Relaxed structures: WMoSe4

Biaxial strain was applied to a sheet of WMoSe4 in its plane. Positive strain is tensile. Only the atoms relaxed in the strained cells.

A sheet of WMoSe4, -1.6% biaxial strain in its plane, relaxed in PBE (Quantum ESPRESSO):
6
Lattice="3.2656 0 0 0 5.6568 0 0 0 16.3622" pbc="T T F"
Se 0 1.889 6.487
Se 1.633 4.712 6.488
W 1.633 0.938 8.181
Mo 0 3.776 8.181
Se 0 1.889 9.875
Se 1.633 4.712 9.875

A sheet of WMoSe4, -0.8% biaxial strain in its plane, relaxed in PBE (Quantum ESPRESSO):
6
Lattice="3.2922 0 0 0 5.7028 0 0 0 16.3622" pbc="T T F"
Se 0 1.904 6.497
Se 1.646 4.751 6.497
W 1.646 0.946 8.181
Mo 0 3.807 8.181
Se 0 1.904 9.865
Se 1.646 4.751 9.865

A sheet of WMoSe4, +0.8% biaxial strain in its plane, relaxed in PBE (Quantum ESPRESSO):
6
Lattice="3.3453 0 0 0 5.7947 0 0 0 16.3622" pbc="T T F"
Se 0 1.933 6.517
Se 1.673 4.829 6.516
W 1.673 0.96 8.181
Mo 0 3.869 8.181
Se 0 1.933 9.845
Se 1.673 4.829 9.846

A sheet of WMoSe4, +1.6% biaxial strain in its plane, relaxed in PBE (Quantum ESPRESSO):
6
Lattice="3.3718 0 0 0 5.8407 0 0 0 16.3622" pbc="T T F"
Se 0 1.947 6.526
Se 1.686 4.868 6.525
W 1.686 0.968 8.181
Mo 0 3.9 8.181
Se 0 1.947 9.836
Se 1.686 4.868 9.837
